Relaxed structures: TaC

One point defect at a time was put into TaC: C vacancy (site 1 of 2); Ta vacancy (site 2 of 2). The perfect cell has 32 atoms. Its lattice was held, and the atoms relaxed.

A neutral Ta vacancy (site 2 of 2) in TaC (P63mc), 32-atom cell, relaxed in PBE (GPAW):
{"group": "P3m1", "cell": {"a": 6.85, "c": 11.086}, "sites": [["C", "1a", 0, 0, 0.011], ["C", "1a", 0, 0, 0.4409], ["C", "1b", "1/3", "2/3", 0.7503], ["C", "1c", "2/3", "1/3", 0.2537], ["C", "3d", 0.1733, 0.3466, 0.2453], ["C", "3d", 0.3422, 0.1711, 0.7558], ["C", "3d", 0.5014, 0.0028, 0.9944], ["C", "3d", 0.502, 0.0041, 0.5084], ["Ta", "1a", 0, 0, 0.2101], ["Ta", "1b", "1/3", "2/3", 0.9346], ["Ta", "1c", "2/3", "1/3", 0.4402], ["Ta", "3d", 0.1734, 0.3469, 0.432], ["Ta", "3d", 0.3225, 0.1612, 0.938], ["Ta", "3d", 0.5029, 0.0059, 0.1845], ["Ta", "3d", 0.5037, 0.0075, 0.7004]]}
